Relaxed structures from a DFT study of C on Sr's site in SrTiO3 (Pm-3m)

They can include metastable forms and reference structures, such as a clean host or a free molecule. Learned potentials proposed many of the starting structures, and made any amorphous part.

A periodic cell (CO36Sr11Ti12, charge +2), relaxed in r2SCAN:
60
Lattice="3.9067 7.8133 3.9067 3.9067 3.9067 -7.8133 -3.9067 7.8133 -3.9067" pbc="T T T"
Ti 1.859 13.613 -9.832
O 1.994 11.718 -9.606
O 2.326 5.817 -7.803
O 1.968 9.633 -7.801
Sr 0.003 11.714 -7.784
Sr 3.838 11.704 -7.845
O 2.071 13.823 -7.768
O 1.939 11.719 -5.974
Ti -2.03 9.756 -5.863
O 0.021 9.763 -5.871
Ti 1.899 9.8 -5.923
Ti 1.916 13.646 -5.884
O 0.03 13.694 -5.901
O 1.977 7.799 -5.77
Ti 5.844 9.626 -5.766
O 3.963 9.884 -5.841
O 3.935 17.509 -5.85
O 3.932 5.9 -5.66
Ti 1.949 5.984 -5.683
O 4.019 13.554 -5.71
O 1.983 15.614 -5.628
O 6.141 11.766 -5.045
O 2.012 2.229 -3.984
O 1.905 5.619 -3.913
O -1.8 5.901 -3.909
Sr 3.883 7.79 -3.856
Sr -0.099 7.861 -3.91
O 5.837 9.364 -3.896
O -1.975 9.674 -3.915
O 1.939 9.841 -3.918
Sr -0.034 11.698 -3.916
Sr 3.613 11.665 -3.885
C 6.252 12.32 -3.894
O 1.908 13.532 -3.887
Sr 3.889 15.637 -3.91
O 6.134 11.767 -2.738
O 1.981 7.802 -2.127
O 4.033 13.569 -2.089
O 2.048 15.635 -2.145
Ti -2.035 5.943 -2.036
Ti 5.87 9.63 -1.981
Ti 1.888 9.733 -2.019
O 0.002 9.762 -1.983
O 3.972 9.845 -1.954
O 0.009 13.625 -1.958
Ti 1.861 13.706 -1.951
O 0.021 5.863 -1.886
Ti 1.899 5.864 -1.853
O 1.984 3.935 -1.751
O 1.957 11.686 -1.828
Sr 0.009 11.72 -0.065
Sr 0.02 3.948 -0.037
Sr 3.941 7.786 -0.001
O 1.911 9.508 0.016
Sr 3.872 11.742 -0.018
O 1.989 6.123 0.062
O 1.93 3.91 1.752
O 3.93 9.81 1.768
Ti 1.953 9.887 1.793
O 1.955 11.684 1.858

A periodic cell (CO36Sr11Ti12), relaxed in r2SCAN:
60
Lattice="3.9067 7.8133 3.9067 3.9067 3.9067 -7.8133 -3.9067 7.8133 -3.9067" pbc="T T T"
O 1.951 11.732 -9.58
Sr 3.854 11.739 -7.85
O 2.011 6.09 -7.772
O 1.874 9.656 -7.792
O -1.845 9.882 -7.78
Sr -0.033 11.723 -7.835
O 2.078 13.797 -7.772
Sr 3.862 15.65 -7.803
O -1.794 7.842 -5.978
O 3.936 9.813 -5.96
O 1.953 3.926 -5.875
Ti 2.052 5.831 -5.942
Ti 5.74 9.639 -5.902
Ti -2.02 9.716 -5.877
Ti 1.878 9.751 -5.91
O 1.973 11.727 -5.928
Ti 1.924 13.669 -5.899
O 3.912 17.504 -5.898
O 0.02 9.833 -5.758
O 3.934 5.997 -5.703
O 1.929 7.838 -5.696
O 3.96 13.584 -5.698
O 1.97 15.615 -5.698
O 6.212 11.666 -5.469
Sr 0.009 11.681 -3.969
Sr 0.031 3.928 -3.927
O 1.849 5.8 -3.874
O -1.717 5.932 -3.863
Sr 0.014 7.83 -3.932
Sr 3.838 7.79 -3.861
O 5.658 9.576 -3.859
O -1.959 9.772 -3.88
O 2.06 9.904 -3.859
Sr 3.916 11.704 -3.904
Sr 3.9 15.657 -3.939
O 1.768 13.573 -3.816
O 0.024 2.071 -2.092
O 3.908 13.605 -2.066
Ti 1.91 5.842 -1.986
Ti -2.016 5.943 -2.039
O 3.923 5.865 -2.04
O 2.002 7.842 -2.014
Ti -1.974 9.7 -2.041
O 0.001 9.695 -2.004
Ti 1.933 9.776 -1.965
Ti 5.878 9.806 -2.009
O -1.793 11.748 -2.029
Ti 2.068 13.703 -1.953
O 1.967 3.954 -1.82
O 0.012 5.896 -1.78
O 3.892 9.846 -1.8
O 1.8 11.773 -1.772
O -0.052 14.083 -1.567
Sr -0.021 3.884 -0.079
Sr 3.931 7.85 -0.087
O 2.12 6.015 0.088
O 1.852 9.581 0.085
O 1.947 11.722 1.841
Ti 1.962 9.879 1.951
C 3.489 7.428 2.942

A periodic cell (CO36Sr11Ti12, charge +1, atomic moments summing to 0.7 μB), relaxed in r2SCAN:
60
Lattice="3.9067 7.8133 3.9067 3.9067 3.9067 -7.8133 -3.9067 7.8133 -3.9067" pbc="T T T"
O 1.909 13.726 -7.854
O 1.953 9.713 -7.814
Sr 0.025 11.704 -7.788
O 2.337 5.652 -7.742
C 3.083 4.752 -6.993
O 3.834 5.488 -6.084
O 5.678 7.735 -5.949
O 0.038 9.697 -5.881
Ti 1.945 9.814 -5.907
O 3.897 9.814 -5.887
O 1.925 11.729 -5.94
O 3.95 17.491 -5.881
O 2.063 7.795 -5.834
Ti -1.992 9.727 -5.817
Ti 5.845 9.815 -5.787
Ti 1.949 13.658 -5.833
O 3.934 13.653 -5.767
O 5.879 15.539 -5.794
O 1.972 15.641 -5.791
Ti 1.776 6.023 -5.695
O 2.031 2.123 -4.003
O -1.888 9.737 -3.952
Sr -0.036 3.892 -3.852
O -1.833 5.814 -3.925
O 1.94 5.75 -3.933
Sr 3.934 7.844 -3.858
Sr -0.09 7.871 -3.858
O 5.8 9.584 -3.935
O 1.977 9.82 -3.913
Sr -0.01 11.713 -3.919
Sr 3.879 11.721 -3.938
O 1.897 13.591 -3.934
Sr 3.874 15.683 -3.94
O 6.089 11.796 -2.348
O 3.924 13.678 -2.075
O 1.991 15.609 -2.126
Ti -1.968 5.922 -1.992
O 3.916 5.913 -1.996
O 1.946 7.837 -2.02
Ti 5.938 9.702 -1.969
Ti -1.873 9.781 -1.975
O -0.011 9.841 -1.977
Ti 2.015 9.786 -2.01
O -0.017 13.53 -1.98
O 2.037 3.904 -1.922
O 0.035 5.794 -1.937
Ti 1.949 5.834 -1.874
O -1.805 7.773 -1.874
O 3.949 9.846 -1.947
O 1.998 11.722 -1.93
Ti 1.839 13.697 -1.92
Sr 0.023 3.939 -0.043
O 1.99 5.876 -0.011
Sr 0.027 7.801 -0.01
Sr 3.903 7.789 0.031
O 1.913 9.738 0
Sr 0.025 11.736 -0.003
O 3.949 9.801 1.777
O 1.927 7.777 1.917
Ti 1.998 9.741 1.862

A periodic cell (CO78Sr25Ti26, charge +2), relaxed in r2SCAN:
130
Lattice="11.72 3.9067 0 0 11.72 -3.9067 3.9067 0 11.72" pbc="T T T"
O 1.963 7.815 -2.024
Ti 1.873 9.809 -1.978
Ti 5.807 9.764 -1.952
O 7.831 9.766 -1.983
O 5.911 11.718 -2.018
Ti 9.754 13.533 -2.017
O 7.861 13.804 -1.965
O 5.928 7.8 -1.882
O 3.922 9.765 -1.929
Ti 9.731 9.8 -1.947
O 11.712 9.767 -1.906
O 11.713 13.603 -1.905
O 1.98 11.725 -1.795
O 9.727 11.718 -1.662
O 9.782 13.998 -0.067
O 1.907 1.931 -0.001
O 5.839 1.983 -0.01
Sr 7.495 3.825 -0.006
Sr 3.846 3.89 -0.008
C 10.139 4.526 -0.001
O 5.781 5.792 -0.007
O 10.117 5.835 0.001
O 2.009 5.965 0.018
Sr 3.883 7.839 0
Sr 7.739 7.856 0.008
Sr 11.796 7.883 -0.001
O 9.749 9.534 -0.006
O 1.956 9.651 0.026
O 5.876 9.811 0
Sr 3.9 11.698 -0.008
Sr 7.718 11.731 0.008
Sr 11.783 11.735 0.009
O 10.039 3.963 1.148
O 9.791 11.735 1.718
O 7.901 5.707 1.788
O 1.978 11.726 1.787
Ti 1.865 1.921 1.894
O 3.895 1.915 1.913
O 1.989 3.916 1.852
O 5.955 7.797 1.888
O 11.72 9.737 1.918
Ti 9.745 9.86 1.921
O 7.815 13.65 1.882
Ti 9.741 13.735 1.882
Ti 5.774 1.936 1.954
O 5.798 3.905 1.999
Ti 1.945 5.848 1.979
O 3.925 5.921 2.022
Ti 5.833 5.865 1.96
O 3.909 9.72 1.969
Ti 1.942 9.77 1.971
Ti 5.849 9.773 1.98
O 7.823 9.818 1.956
O 5.83 11.719 2.01
O 11.711 13.692 1.96
Ti 9.744 5.995 2.138
O 1.919 7.826 2.145
O 9.694 7.789 2.091
O 11.716 5.934 2.153
O 5.813 1.891 3.898
O 2.041 2.109 3.927
Sr 3.905 3.903 3.884
Sr 7.706 3.877 3.934
Sr 11.765 3.891 3.91
O 9.663 5.585 3.899
O 5.97 5.922 3.892
Sr 3.924 7.811 3.906
Sr 11.739 7.868 3.934
O 13.652 9.591 3.927
O 5.856 9.703 3.903
O 9.794 9.895 3.868
Sr 3.943 11.701 3.879
Sr 7.772 11.742 3.903
Sr 11.672 11.728 3.888
O 9.741 13.545 3.883
Sr 7.739 7.904 3.97
O 13.678 13.961 3.973
O 13.615 11.713 5.62
O 9.757 7.801 5.698
O 5.875 11.729 5.739
O 5.852 3.913 5.788
Ti 13.667 5.834 5.776
O 3.91 5.89 5.815
O 11.714 5.865 5.762
O 3.897 9.687 5.825
O 7.825 9.798 5.821
Ti 9.714 9.779 5.838
Ti 9.688 13.653 5.823
Ti 5.831 1.968 5.883
Ti 5.869 5.897 5.859
O 7.827 5.863 5.946
Ti 9.758 5.865 5.923
O 5.89 7.817 5.911
O 11.729 9.74 5.892
Ti 13.661 9.708 5.871
Ti 5.771 9.834 5.914
O 9.823 11.722 5.922
Ti 13.659 13.511 5.896
O 11.762 13.803 5.878
O 3.897 1.965 5.957
O 9.747 3.912 6.028
O 13.679 7.806 6.087
O 5.944 2.035 7.802
Sr 11.628 3.85 7.79
Sr 7.772 3.9 7.831
Sr 3.974 3.965 7.774
O 13.558 5.553 7.83
O 5.818 5.801 7.814
O 9.885 5.979 7.819
Sr 3.978 7.808 7.804
Sr 7.776 7.847 7.818
Sr 11.646 7.88 7.768
O 9.738 9.674 7.796
O 5.939 9.788 7.82
O 13.721 9.977 7.833
Sr 7.748 11.726 7.801
Sr 11.622 11.673 7.794
O 13.641 13.243 7.826
O 3.895 2.027 9.565
Ti 13.654 5.985 9.572
O 13.627 7.796 9.584
O 9.722 3.907 9.672
O 7.833 5.891 9.696
Ti 5.766 1.931 9.781
O 7.806 1.925 9.792
O 5.877 3.922 9.845
Ti 5.849 5.889 9.768
Ti 9.729 5.864 9.787
O 11.808 5.735 9.935
O 13.939 3.964 10.571

A periodic cell (CO78Sr25Ti26), relaxed in r2SCAN:
130
Lattice="11.72 3.9067 0 0 11.72 -3.9067 3.9067 0 11.72" pbc="T T T"
O 1.95 7.821 -1.957
Ti 1.912 9.791 -1.978
O 7.827 9.805 -2.001
O 5.843 11.719 -1.96
Ti 9.79 13.726 -1.987
Ti 5.833 9.758 -1.897
Ti 9.754 9.847 -1.915
O 11.73 13.624 -1.94
O 5.958 7.804 -1.816
O 3.937 9.722 -1.76
O 11.723 9.736 -1.809
O 2.042 11.725 -1.756
O 7.821 13.651 -1.771
O 9.791 11.719 -1.736
Sr 3.905 3.911 0.047
Sr 3.907 7.809 0.029
Sr 11.76 7.81 0.047
Sr 3.931 11.721 0.03
Sr 7.822 11.741 0.046
Sr 11.736 11.723 0.033
O 1.97 1.977 0.054
O 5.983 2.031 0.058
Sr 7.813 3.904 0.066
O 5.817 5.797 0.059
O 2.04 5.956 0.069
O 9.798 6.098 0.055
Sr 7.798 7.825 0.054
O 9.672 9.632 0.058
O 1.864 9.68 0.074
O 5.99 9.848 0.071
O 9.881 13.794 0.07
Ti 1.935 1.907 1.94
O 3.925 1.979 1.938
O 1.964 3.922 1.942
Ti 9.831 5.83 1.904
O 7.825 5.883 1.942
O 5.88 7.832 1.949
O 3.918 9.752 1.9
O 11.727 9.771 1.926
O 2.024 11.732 1.897
O 9.805 11.729 1.914
O 7.829 13.641 1.922
Ti 5.872 1.958 1.998
O 9.693 3.913 1.955
Ti 1.971 5.831 1.999
Ti 5.903 5.863 1.984
Ti 9.778 9.736 1.982
Ti 1.965 9.755 1.951
Ti 5.865 9.777 2.002
Ti 9.779 13.675 1.955
O 5.89 3.92 2.083
O 3.915 5.876 2.086
O 11.735 5.911 2.133
O 1.943 7.834 2.147
O 9.771 7.828 2.141
O 7.814 9.796 2.148
O 5.834 11.738 2.079
O 11.74 13.731 2.131
Sr 3.934 3.882 3.921
Sr 7.838 3.907 3.935
Sr 11.739 3.906 3.886
Sr 3.948 7.769 3.884
Sr 7.865 7.785 3.915
Sr 11.738 7.785 3.929
Sr 7.838 11.748 3.919
Sr 11.692 11.688 3.883
Sr 3.944 11.765 3.877
O 5.777 1.906 3.971
O 2.04 2.075 3.984
O 9.705 5.783 3.976
O 5.941 5.961 3.966
O 5.671 9.732 3.999
O 13.587 9.662 3.986
O 9.88 9.877 3.971
O 9.699 13.595 3.97
O 13.831 13.848 4.016
O 3.908 5.762 5.83
O 9.876 7.837 5.837
O 7.819 9.678 5.776
O 6.021 11.745 5.783
O 13.834 11.743 5.77
Ti 13.557 13.536 5.843
O 11.752 13.739 5.8
Ti 5.883 1.978 5.915
O 5.952 3.944 5.855
O 11.731 5.806 5.858
Ti 13.685 5.822 5.876
Ti 5.874 5.888 5.895
Ti 9.777 5.858 5.862
Ti 13.712 9.694 5.912
Ti 5.985 9.795 5.908
Ti 9.835 9.768 5.891
Ti 9.684 13.676 5.888
O 3.916 2.038 6.01
O 9.695 3.932 6.024
O 7.807 6.017 5.992
O 5.652 7.883 5.974
O 11.743 9.875 6.023
O 9.737 11.731 6.01
O 13.601 7.815 6.093
O 3.862 10.168 6.265
C 15.205 15.222 6.891
Sr 11.661 3.926 7.8
O 5.971 2.05 7.862
Sr 3.952 3.942 7.851
Sr 7.799 3.918 7.872
O 13.622 5.64 7.914
O 5.794 5.839 7.863
O 9.858 5.952 7.881
Sr 3.922 7.841 7.891
Sr 7.833 7.807 7.888
Sr 11.684 7.825 7.857
O 9.665 9.696 7.869
O 6.09 9.782 7.876
O 13.785 9.935 7.867
Sr 7.797 11.746 7.875
Sr 11.652 11.7 7.914
O 13.498 13.456 7.885
O 3.939 2.095 9.681
O 13.624 7.815 9.651
Ti 5.802 1.914 9.839
O 9.759 3.912 9.75
Ti 9.774 5.843 9.794
Ti 5.861 5.858 9.817
O 7.844 5.906 9.758
Ti 13.689 5.983 9.794
O 7.837 2 9.909
O 5.919 3.943 9.875
O 11.787 5.711 9.899
O 14.042 3.855 10.187

A periodic cell (CO78Sr25Ti26, charge +1, atomic moments summing to 0.7 μB), relaxed in r2SCAN:
130
Lattice="11.72 3.9067 0 0 11.72 -3.9067 3.9067 0 11.72" pbc="T T T"
Ti 1.907 9.816 -1.964
O 7.808 9.77 -1.968
O 5.865 11.747 -1.99
Ti 9.807 13.577 -1.975
O 1.965 7.797 -1.945
O 5.879 7.815 -1.914
O 3.916 9.746 -1.926
Ti 9.747 9.705 -1.92
Ti 5.819 9.782 -1.942
O 11.699 9.772 -1.909
O 2.06 11.707 -1.882
O 9.729 11.731 -1.873
O 11.721 13.589 -1.905
O 7.829 13.786 -1.944
O 2.015 1.993 -0.015
O 5.837 1.994 0.004
Sr 3.889 3.908 -0.027
Sr 7.782 3.876 -0.026
O 1.97 5.834 0.017
O 5.766 5.837 0.018
Sr 3.853 7.846 -0.002
Sr 11.735 7.831 -0.024
Sr 7.71 7.897 -0.011
O 1.941 9.746 0.008
O 9.723 9.737 0.022
O 5.875 9.799 0.006
Sr 3.912 11.7 0.018
Sr 7.768 11.73 0.009
Sr 11.739 11.721 0.006
O 9.746 13.857 -0.048
O 10.072 5.623 0.087
C 10.854 4.756 0.852
O 9.989 3.988 1.632
O 11.618 5.537 1.719
Ti 2.031 1.926 1.904
O 7.795 5.869 1.869
O 5.795 7.801 1.932
O 3.889 9.792 1.948
O 11.687 9.828 1.939
O 9.697 11.745 1.862
O 11.691 13.638 1.932
O 3.875 2.017 1.971
Ti 5.907 1.98 1.967
O 1.757 3.853 1.959
O 5.858 3.922 1.983
O 3.861 5.773 2.015
Ti 1.88 5.854 1.97
Ti 5.74 5.865 1.984
O 1.97 7.788 1.966
O 9.832 7.809 1.978
O 7.801 9.712 1.987
Ti 1.931 9.768 1.973
Ti 5.823 9.777 1.996
Ti 9.725 9.87 1.964
O 5.869 11.716 1.972
Ti 9.739 13.731 1.951
Ti 9.563 6.04 2.142
O 5.833 1.931 3.895
O 1.822 1.961 3.878
Sr 3.878 3.911 3.94
Sr 11.734 3.873 3.926
O 9.731 5.766 3.91
O 5.898 5.888 3.906
Sr 3.857 7.836 3.936
O 5.827 9.745 3.911
O 13.623 9.722 3.916
O 9.77 9.819 3.9
Sr 3.893 11.7 3.927
Sr 7.774 11.755 3.932
Sr 11.71 11.759 3.943
O 9.747 13.629 3.887
O 13.649 13.649 3.899
Sr 7.715 3.888 4.002
Sr 7.684 7.923 4.021
Sr 11.722 7.903 3.993
O 3.86 1.918 5.845
O 7.792 1.98 5.824
O 5.814 3.906 5.829
O 3.891 5.869 5.834
O 11.685 5.875 5.841
Ti 13.628 5.87 5.802
O 9.725 7.807 5.799
O 3.884 9.694 5.819
O 7.797 9.773 5.844
O 5.895 11.724 5.786
O 13.639 11.691 5.838
O 11.699 13.662 5.85
Ti 5.828 1.961 5.896
O 9.763 3.92 5.937
O 13.622 3.906 5.866
O 7.806 5.841 5.917
Ti 5.83 5.898 5.886
O 5.858 7.811 5.878
O 13.67 7.797 5.879
O 11.702 9.736 5.897
Ti 5.773 9.839 5.937
Ti 9.713 9.786 5.876
Ti 13.648 9.798 5.88
O 9.755 11.719 5.9
Ti 9.736 13.679 5.865
Ti 13.673 13.709 5.914
Ti 9.745 5.886 5.967
O 5.866 1.974 7.789
Sr 3.91 3.921 7.799
Sr 11.701 3.873 7.818
O 5.806 5.845 7.818
O 9.836 5.919 7.844
O 13.581 5.867 7.831
Sr 3.91 7.83 7.818
Sr 11.702 7.842 7.827
O 5.918 9.719 7.823
O 9.733 9.729 7.815
O 13.691 9.751 7.847
Sr 7.784 11.717 7.799
Sr 11.689 11.698 7.798
O 13.591 13.539 7.808
Sr 7.767 3.898 7.857
Sr 7.777 7.838 7.853
O 3.898 2.007 9.64
O 7.808 1.964 9.745
O 9.78 3.917 9.729
O 13.605 3.887 9.697
Ti 13.687 5.806 9.676
O 7.816 5.855 9.732
Ti 5.795 1.937 9.807
O 5.851 3.908 9.767
Ti 5.852 5.877 9.779
Ti 9.762 5.87 9.829
O 13.653 7.777 9.877
O 11.752 5.867 9.956

A periodic cell (CO36Sr11Ti12, charge +2), relaxed in HSE06:
60
Lattice="3.9067 7.8133 3.9067 3.9067 3.9067 -7.8133 -3.9067 7.8133 -3.9067" pbc="T T T"
Ti 1.837 13.593 -9.849
O 1.993 11.714 -9.623
Sr 3.831 11.704 -7.853
O 2.319 5.819 -7.806
O 1.977 9.662 -7.794
Sr -0.004 11.712 -7.775
O 2.068 13.795 -7.751
Ti -2.052 9.752 -5.861
O 0.035 9.768 -5.865
Ti 1.886 9.797 -5.943
O 1.943 11.713 -5.943
Ti 1.902 13.633 -5.893
O 0.044 13.685 -5.882
O 3.946 17.505 -5.853
O 1.99 7.797 -5.775
O 3.982 9.864 -5.838
O 3.946 5.906 -5.671
Ti 1.935 6.001 -5.677
Ti 5.829 9.594 -5.75
O 4.031 13.574 -5.723
O 1.982 15.612 -5.639
O 6.126 11.785 -5.037
O 2.034 2.209 -3.991
O 1.929 5.644 -3.921
O -1.811 5.893 -3.91
Sr -0.107 7.862 -3.909
O 5.848 9.359 -3.899
O -1.959 9.699 -3.909
O 1.945 9.824 -3.91
Sr -0.041 11.699 -3.917
Sr 3.593 11.67 -3.883
C 6.234 12.335 -3.898
O 1.923 13.55 -3.878
Sr 3.874 15.641 -3.903
Sr 3.878 7.787 -3.845
O 6.127 11.789 -2.754
Ti -2.055 5.949 -2.061
O 2 7.801 -2.099
O 4.05 13.58 -2.069
O 2.049 15.638 -2.127
Ti 5.857 9.605 -1.978
O 0.013 9.75 -1.973
Ti 1.87 9.737 -2.037
O 3.991 9.841 -1.96
O 0.012 13.628 -1.967
Ti 1.828 13.709 -1.966
O 0.037 5.866 -1.895
O 1.99 3.938 -1.765
Ti 1.883 5.865 -1.838
O 1.951 11.68 -1.839
Sr -0.001 11.704 -0.078
Sr 0.021 3.964 -0.036
Sr 3.931 7.786 -0.007
O 1.921 9.527 0.022
Sr 3.879 11.744 -0.029
O 1.988 6.094 0.059
O 1.946 3.903 1.774
O 3.944 9.816 1.775
Ti 1.939 9.901 1.782
O 1.975 11.683 1.865

A periodic cell (CO36Sr11Ti12, charge +1, net moment 1 μB), relaxed in HSE06:
60
Lattice="3.9067 7.8133 3.9067 3.9067 3.9067 -7.8133 -3.9067 7.8133 -3.9067" pbc="T T T"
O 1.992 7.712 -9.68
O 1.9 13.694 -7.86
O 1.965 9.732 -7.816
Sr 0.009 11.707 -7.778
O 2.299 5.624 -7.735
C 3.062 4.763 -6.969
O 3.825 5.516 -6.102
O 5.7 7.719 -5.931
O 2.033 7.789 -5.855
O 0.045 9.718 -5.897
Ti 1.936 9.815 -5.93
O 3.898 9.796 -5.882
O 1.94 11.721 -5.913
O 3.956 17.472 -5.871
Ti -2.003 9.723 -5.789
Ti 5.832 9.849 -5.775
Ti 1.937 13.647 -5.811
O 3.933 13.652 -5.792
O 1.967 15.639 -5.829
Ti 1.773 6.03 -5.69
O 2.02 2.089 -4.026
O -1.872 9.746 -3.961
O -1.848 5.788 -3.927
O 1.958 5.792 -3.941
Sr 3.943 7.855 -3.851
O 5.809 9.61 -3.948
O 1.965 9.797 -3.915
Sr -0.016 11.719 -3.916
Sr 3.882 11.732 -3.936
O 1.918 13.616 -3.943
Sr 3.866 15.682 -3.942
Sr -0.028 3.885 -3.841
Sr -0.086 7.88 -3.848
O 6.106 11.799 -2.309
O 2.006 15.602 -2.104
O 0.042 5.807 -1.953
Ti -1.971 5.947 -1.996
O 3.928 5.894 -1.982
O 1.969 7.84 -1.986
Ti 5.952 9.678 -1.958
O -0.018 9.813 -1.967
Ti 2.04 9.793 -2.04
O 3.947 9.849 -1.971
O 1.978 11.711 -1.955
O -0.004 13.548 -1.998
O 3.936 13.664 -2.042
O 2.018 3.904 -1.947
Ti 1.944 5.83 -1.863
O -1.825 7.758 -1.899
Ti -1.854 9.801 -1.949
Ti 1.827 13.701 -1.902
Sr 0.021 3.939 -0.031
O 1.98 5.849 -0.024
Sr 0.021 7.807 -0.015
Sr 3.903 7.793 0.03
O 1.932 9.76 0
Sr 0.029 11.737 -0.004
Ti 1.989 9.765 1.833
O 3.955 9.789 1.794
O 1.916 7.773 1.883

A periodic cell (CO36Sr11Ti12), relaxed in HSE06:
60
Lattice="3.9067 7.8133 3.9067 3.9067 3.9067 -7.8133 -3.9067 7.8133 -3.9067" pbc="T T T"
O 1.976 11.738 -9.607
Sr 3.847 11.742 -7.866
O 2 6.074 -7.763
O 1.895 9.69 -7.777
O -1.857 9.873 -7.767
Sr -0.033 11.718 -7.832
O 2.058 13.776 -7.753
Sr 3.861 15.638 -7.805
Ti 2.072 5.825 -5.964
O -1.804 7.847 -5.962
O 1.941 3.935 -5.854
Ti 5.722 9.628 -5.921
Ti -2.034 9.703 -5.898
Ti 1.868 9.753 -5.922
O 3.94 9.838 -5.927
O 1.963 11.736 -5.889
Ti 1.912 13.667 -5.915
O 3.92 17.523 -5.871
O 0.033 9.828 -5.769
O 3.937 5.978 -5.715
O 1.953 7.854 -5.714
O 3.968 13.577 -5.706
O 1.986 15.617 -5.699
O 6.217 11.655 -5.502
Sr 0.017 11.68 -3.982
Sr 0.034 3.918 -3.94
O 1.876 5.817 -3.862
Sr 0.022 7.824 -3.947
Sr 3.838 7.781 -3.861
O -1.926 9.791 -3.869
Sr 3.902 11.706 -3.9
Sr 3.894 15.667 -3.937
O -1.739 5.915 -3.85
O 5.669 9.584 -3.839
O 2.04 9.882 -3.841
O 1.792 13.593 -3.797
O 0.03 2.093 -2.063
Ti -2.027 5.956 -2.059
Ti -1.966 9.699 -2.066
Ti 1.904 5.83 -1.998
O 3.932 5.882 -2.009
O 1.984 7.844 -1.996
O 0.003 9.719 -1.97
Ti 1.934 9.758 -1.98
Ti 5.877 9.81 -2.029
O -1.824 11.755 -2.005
O 3.903 13.63 -2.03
Ti 2.091 13.693 -1.964
O 1.988 3.962 -1.836
O 0.027 5.88 -1.803
O 3.892 9.828 -1.805
O 1.818 11.772 -1.779
O -0.071 14.066 -1.593
Sr -0.028 3.884 -0.091
Sr 3.922 7.839 -0.117
O 2.087 5.988 0.097
O 1.872 9.6 0.101
Ti 1.946 9.9 1.937
O 1.938 11.718 1.878
C 3.47 7.399 2.904

A periodic cell (CO36Sr11Ti12, charge +2), relaxed in DD-RSH-CAM:
60
Lattice="3.9067 7.8133 3.9067 3.9067 3.9067 -7.8133 -3.9067 7.8133 -3.9067" pbc="T T T"
Ti 1.84 13.595 -9.845
O 1.991 11.714 -9.649
Sr 3.829 11.704 -7.859
O 2.301 5.823 -7.807
O 1.979 9.68 -7.791
Sr 0.001 11.702 -7.762
O 2.056 13.769 -7.752
Ti -2.046 9.752 -5.857
O 0.039 9.764 -5.868
Ti 1.888 9.799 -5.935
O 1.957 11.712 -5.922
Ti 1.901 13.63 -5.889
O 0.045 13.678 -5.877
O 1.995 7.806 -5.788
Ti 5.832 9.582 -5.75
O 3.984 9.855 -5.834
O 3.945 17.498 -5.848
O 3.95 5.904 -5.683
Ti 1.946 6.014 -5.68
O 4.03 13.59 -5.739
O 1.978 15.607 -5.661
O 6.108 11.801 -5.028
O 2.027 2.189 -3.993
O 1.942 5.665 -3.92
O -1.825 5.883 -3.911
Sr -0.115 7.861 -3.915
O 5.86 9.362 -3.899
O -1.95 9.71 -3.912
O 1.948 9.815 -3.905
Sr -0.047 11.697 -3.923
Sr 3.592 11.669 -3.875
C 6.214 12.348 -3.897
O 1.936 13.561 -3.876
Sr 3.852 15.647 -3.893
Sr 3.884 7.784 -3.843
O 6.109 11.803 -2.763
Ti -2.056 5.946 -2.06
O 2.003 7.801 -2.079
O 2.029 15.635 -2.112
Ti 5.863 9.593 -1.982
O 0.018 9.738 -1.974
Ti 1.873 9.734 -2.033
O 3.995 9.833 -1.968
O 0.01 13.623 -1.973
O 4.058 13.594 -2.046
Ti 1.826 13.707 -1.96
O 0.04 5.87 -1.904
O 1.955 11.679 -1.854
O 1.981 3.935 -1.791
Ti 1.889 5.866 -1.839
Sr -0.001 11.685 -0.083
Sr 0.029 3.971 -0.037
Sr 3.931 7.779 -0.018
O 1.932 9.55 0.025
Sr 3.878 11.749 -0.032
O 1.98 6.069 0.057
O 1.953 3.896 1.793
O 3.949 9.821 1.782
Ti 1.946 9.913 1.785
O 1.98 11.691 1.875

A periodic cell (CO36Sr11Ti12, charge +1, net moment 1 μB), relaxed in DD-RSH-CAM:
60
Lattice="3.9067 7.8133 3.9067 3.9067 3.9067 -7.8133 -3.9067 7.8133 -3.9067" pbc="T T T"
O 1.994 7.708 -9.685
O 1.9 13.679 -7.866
O 1.967 9.743 -7.814
Sr 0.008 11.701 -7.781
O 2.284 5.62 -7.717
C 3.052 4.769 -6.958
O 2.2 3.998 -6.197
O 3.809 5.53 -6.101
O 5.712 7.713 -5.925
O 2.012 7.803 -5.855
O 0.044 9.735 -5.901
Ti 1.94 9.823 -5.922
O 3.9 9.789 -5.878
O 1.948 11.726 -5.906
O 0.022 13.695 -5.885
O 3.954 17.464 -5.87
Ti -1.995 9.721 -5.796
Ti 5.837 9.84 -5.784
Ti 1.942 13.646 -5.821
O 3.939 13.653 -5.799
O 1.971 15.637 -5.847
Ti 1.765 6.042 -5.68
O 2.016 2.075 -4.031
O -1.865 9.759 -3.963
O 1.955 5.811 -3.927
Sr -0.099 7.881 -3.85
Sr 3.955 7.857 -3.855
O 5.815 9.621 -3.949
O 1.966 9.789 -3.911
Sr -0.011 11.724 -3.917
Sr 3.883 11.73 -3.935
O 1.931 13.631 -3.947
Sr 3.863 15.69 -3.942
Sr -0.03 3.881 -3.838
O 2.008 15.603 -2.092
O 2.006 3.905 -1.954
O 0.038 5.813 -1.953
Ti -1.969 5.937 -1.996
O 1.974 7.837 -1.98
Ti 5.952 9.677 -1.969
Ti -1.851 9.789 -1.956
O -0.016 9.798 -1.969
Ti 2.039 9.791 -2.032
O 3.947 9.843 -1.984
O 1.973 11.712 -1.961
O -0.006 13.554 -2.004
O 3.925 13.668 -2.023
Ti 1.946 5.835 -1.861
O -1.829 7.756 -1.907
Ti 1.827 13.698 -1.907
Sr 0.02 3.938 -0.032
O 1.974 5.841 -0.02
Sr 0.024 7.802 -0.014
Sr 3.911 7.788 0.028
O 1.946 9.765 0.001
Sr 0.03 11.733 -0.015
O 2.045 13.593 -0.02
Ti 1.997 9.756 1.833
O 3.958 9.785 1.799
O 1.918 7.77 1.877
